Crystal record: CuSbSe2 (P21/m)

CuSbSe2 was built from CuBiO2 (P4mm; itself made from SnO by substitution) by replacing Bi by Sb, then replacing O by Se, then relaxing it anew from a structure of space group P21/m.

We optimised the atoms and lattice with plane-wave PBE+D3(BJ) in Quantum ESPRESSO, keeping the symmetry. We then ran r2SCAN+rVV10 (VASP) on the result.

Computing times, on virtual CPUs of a shared server
Method | k-points | One run
PBE+D3(BJ) (Quantum ESPRESSO) | 4×7×4 | 2.5 min on 8 CPUs
r2SCAN+rVV10 (VASP) | 4×7×4 | not given
One run is the wall time to compute the 8-atom cell from scratch, at fixed geometry with those k-points, plus any analysis of its bands, orbitals and charges, which differs between methods.

An atom moved by 1.3 Å as the cell relaxed, so its bonds may not be those that it was built with. The cell's proportions changed by 60% as it relaxed.

Property | PBE+D3(BJ) | r2SCAN+rVV10
Band gap (eV) | 0.00 | 0.12
Formation energy (eV/atom) | −0.127 | n/a
Volume per atom (Å³) | 22.57 | n/a

It has no band gap in PBE+D3(BJ).

{"space_group": "P21/m (No. 11)", "abc_angstrom": [6.52, 3.996, 6.93], "angles": [90, 90.8, 90], "sites": [["Se", "2e", 0.2156, 0.25, 0.9272], ["Se", "2e", 0.2463, 0.75, 0.3977], ["Cu", "2e", 0.1282, 0.25, 0.5777], ["Sb", "2e", 0.5529, 0.25, 0.2394]]}